Relaxed structures: Mg3ZnO4

Biaxial strain was applied to Mg3ZnO4 in the (001) plane. Positive strain is tensile. Indices refer to the conventional cell of the ordered crystal (Cmmm). On the cubic axes of the simpler crystal in which Mg and Zn aren't told apart, (001) is of the type {110}. The atoms and the rest of the lattice relaxed, so that the only stress is the imposed one.

Mg3ZnO4 (Cmmm), relaxed in SCAN+rVV10 (VASP):
{"group": "Cmmm", "cell": {"a": 5.936, "b": 8.4, "c": 2.972}, "sites": [["Mg", "2a", 0, 0, 0], ["Mg", "4f", 0.25, 0.25, 0.5], ["O", "4h", 0.2445, 0, 0.5], ["O", "4i", 0, 0.2469, 0], ["Zn", "2b", 0, 0.5, 0]]}

Mg3ZnO4 (Cmmm), relaxed in LDA (SIESTA):
{"group": "Cmmm", "cell": {"a": 5.918, "b": 8.38, "c": 2.968}, "sites": [["Mg", "2a", 0, 0, 0], ["Mg", "4f", 0.25, 0.25, 0.5], ["O", "4h", 0.2464, 0, 0.5], ["O", "4i", 0, 0.2477, 0], ["Zn", "2b", 0, 0.5, 0]]}

Mg3ZnO4 (Cmmm), -2% biaxial strain in the (001) plane, relaxed in r2SCAN (VASP):
{"group": "Cmmm", "cell": {"a": 5.839, "b": 8.262, "c": 3.018}, "sites": [["Mg", "2a", 0, 0, 0], ["Mg", "4f", 0.25, 0.25, 0.5], ["O", "4h", 0.244, 0, 0.5], ["O", "4i", 0, 0.2473, 0], ["Zn", "2b", 0, 0.5, 0]]}

Mg3ZnO4 (Cmmm), -2% biaxial strain in the (001) plane, relaxed in SCAN+rVV10 (VASP):
{"group": "Cmmm", "cell": {"a": 5.817, "b": 8.231, "c": 3.008}, "sites": [["Mg", "2a", 0, 0, 0], ["Mg", "4f", 0.25, 0.25, 0.5], ["O", "4h", 0.244, 0, 0.5], ["O", "4i", 0, 0.2472, 0], ["Zn", "2b", 0, 0.5, 0]]}

Mg3ZnO4 (Cmmm), -2% biaxial strain in the (001) plane, relaxed in LDA (SIESTA):
{"group": "Cmmm", "cell": {"a": 5.8, "b": 8.212, "c": 2.999}, "sites": [["Mg", "2a", 0, 0, 0], ["Mg", "4f", 0.25, 0.25, 0.5], ["O", "4h", 0.2457, 0, 0.5], ["O", "4i", 0, 0.2481, 0], ["Zn", "2b", 0, 0.5, 0]]}

Mg3ZnO4 (Cmmm), -1% biaxial strain in the (001) plane, relaxed in r2SCAN (VASP):
{"group": "Cmmm", "cell": {"a": 5.899, "b": 8.346, "c": 3.001}, "sites": [["Mg", "2a", 0, 0, 0], ["Mg", "4f", 0.25, 0.25, 0.5], ["O", "4h", 0.2442, 0, 0.5], ["O", "4i", 0, 0.2472, 0], ["Zn", "2b", 0, 0.5, 0]]}

Mg3ZnO4 (Cmmm), -1% biaxial strain in the (001) plane, relaxed in SCAN+rVV10 (VASP):
{"group": "Cmmm", "cell": {"a": 5.877, "b": 8.315, "c": 2.99}, "sites": [["Mg", "2a", 0, 0, 0], ["Mg", "4f", 0.25, 0.25, 0.5], ["O", "4h", 0.2443, 0, 0.5], ["O", "4i", 0, 0.2471, 0], ["Zn", "2b", 0, 0.5, 0]]}

Mg3ZnO4 (Cmmm), -1% biaxial strain in the (001) plane, relaxed in LDA (SIESTA):
{"group": "Cmmm", "cell": {"a": 5.859, "b": 8.295, "c": 2.983}, "sites": [["Mg", "2a", 0, 0, 0], ["Mg", "4f", 0.25, 0.25, 0.5], ["O", "4h", 0.246, 0, 0.5], ["O", "4i", 0, 0.2479, 0], ["Zn", "2b", 0, 0.5, 0]]}

Mg3ZnO4 (Cmmm), +1% biaxial strain in the (001) plane, relaxed in r2SCAN (VASP):
{"group": "Cmmm", "cell": {"a": 6.018, "b": 8.515, "c": 2.969}, "sites": [["Mg", "2a", 0, 0, 0], ["Mg", "4f", 0.25, 0.25, 0.5], ["O", "4h", 0.2447, 0, 0.5], ["O", "4i", 0, 0.2469, 0], ["Zn", "2b", 0, 0.5, 0]]}

Mg3ZnO4 (Cmmm), +1% biaxial strain in the (001) plane, relaxed in PBEsol (VASP):
{"group": "Cmmm", "cell": {"a": 6.03, "b": 8.535, "c": 2.977}, "sites": [["Mg", "2a", 0, 0, 0], ["Mg", "4f", 0.25, 0.25, 0.5], ["O", "4h", 0.2453, 0, 0.5], ["O", "4i", 0, 0.2469, 0], ["Zn", "2b", 0, 0.5, 0]]}

Mg3ZnO4 (Cmmm), +1% biaxial strain in the (001) plane, relaxed in SCAN+rVV10 (VASP):
{"group": "Cmmm", "cell": {"a": 5.995, "b": 8.483, "c": 2.956}, "sites": [["Mg", "2a", 0, 0, 0], ["Mg", "4f", 0.25, 0.25, 0.5], ["O", "4h", 0.2447, 0, 0.5], ["O", "4i", 0, 0.2468, 0], ["Zn", "2b", 0, 0.5, 0]]}

Mg3ZnO4 (Cmmm), +1% biaxial strain in the (001) plane, relaxed in LDA (SIESTA):
{"group": "Cmmm", "cell": {"a": 5.977, "b": 8.463, "c": 2.953}, "sites": [["Mg", "2a", 0, 0, 0], ["Mg", "4f", 0.25, 0.25, 0.5], ["O", "4h", 0.2467, 0, 0.5], ["O", "4i", 0, 0.2475, 0], ["Zn", "2b", 0, 0.5, 0]]}

Mg3ZnO4 (Cmmm), +2% biaxial strain in the (001) plane, relaxed in r2SCAN (VASP):
{"group": "Cmmm", "cell": {"a": 6.078, "b": 8.599, "c": 2.956}, "sites": [["Mg", "2a", 0, 0, 0], ["Mg", "4f", 0.25, 0.25, 0.5], ["O", "4h", 0.2449, 0, 0.5], ["O", "4i", 0, 0.2467, 0], ["Zn", "2b", 0, 0.5, 0]]}

Mg3ZnO4 (Cmmm), +2% biaxial strain in the (001) plane, relaxed in PBEsol (VASP):
{"group": "Cmmm", "cell": {"a": 6.09, "b": 8.62, "c": 2.962}, "sites": [["Mg", "2a", 0, 0, 0], ["Mg", "4f", 0.25, 0.25, 0.5], ["O", "4h", 0.2456, 0, 0.5], ["O", "4i", 0, 0.2467, 0], ["Zn", "2b", 0, 0.5, 0]]}

Mg3ZnO4 (Cmmm), +2% biaxial strain in the (001) plane, relaxed in SCAN+rVV10 (VASP):
{"group": "Cmmm", "cell": {"a": 6.055, "b": 8.567, "c": 2.942}, "sites": [["Mg", "2a", 0, 0, 0], ["Mg", "4f", 0.25, 0.25, 0.5], ["O", "4h", 0.245, 0, 0.5], ["O", "4i", 0, 0.2467, 0], ["Zn", "2b", 0, 0.5, 0]]}

Mg3ZnO4 (Cmmm), +2% biaxial strain in the (001) plane, relaxed in LDA (SIESTA):
{"group": "Cmmm", "cell": {"a": 6.036, "b": 8.547, "c": 2.94}, "sites": [["Mg", "2a", 0, 0, 0], ["Mg", "4f", 0.25, 0.25, 0.5], ["O", "4h", 0.2471, 0, 0.5], ["O", "4i", 0, 0.2472, 0], ["Zn", "2b", 0, 0.5, 0]]}

Mg3ZnO4 (Cmmm), +2% biaxial strain in the (001) plane, other dimensions held, relaxed in r2SCAN (VASP):
{"group": "Cmmm", "cell": {"a": 6.078, "b": 8.599, "c": 2.985}, "sites": [["Mg", "2a", 0, 0, 0], ["Mg", "4f", 0.25, 0.25, 0.5], ["O", "4h", 0.245, 0, 0.5], ["O", "4i", 0, 0.2469, 0], ["Zn", "2b", 0, 0.5, 0]]}

Mg3ZnO4 (Cmmm), +2% biaxial strain in the (001) plane, other dimensions held, relaxed in PBEsol (VASP):
{"group": "Cmmm", "cell": {"a": 6.09, "b": 8.62, "c": 2.992}, "sites": [["Mg", "2a", 0, 0, 0], ["Mg", "4f", 0.25, 0.25, 0.5], ["O", "4h", 0.2456, 0, 0.5], ["O", "4i", 0, 0.2469, 0], ["Zn", "2b", 0, 0.5, 0]]}

Mg3ZnO4 (Cmmm), +2% biaxial strain in the (001) plane, other dimensions held, relaxed in SCAN+rVV10 (VASP):
{"group": "Cmmm", "cell": {"a": 6.055, "b": 8.567, "c": 2.972}, "sites": [["Mg", "2a", 0, 0, 0], ["Mg", "4f", 0.25, 0.25, 0.5], ["O", "4h", 0.245, 0, 0.5], ["O", "4i", 0, 0.2468, 0], ["Zn", "2b", 0, 0.5, 0]]}

Mg3ZnO4 (Cmmm), +2% biaxial strain in the (001) plane, other dimensions held, relaxed in LDA (SIESTA):
{"group": "Cmmm", "cell": {"a": 6.036, "b": 8.547, "c": 2.968}, "sites": [["Mg", "2a", 0, 0, 0], ["Mg", "4f", 0.25, 0.25, 0.5], ["O", "4h", 0.2471, 0, 0.5], ["O", "4i", 0, 0.2475, 0], ["Zn", "2b", 0, 0.5, 0]]}
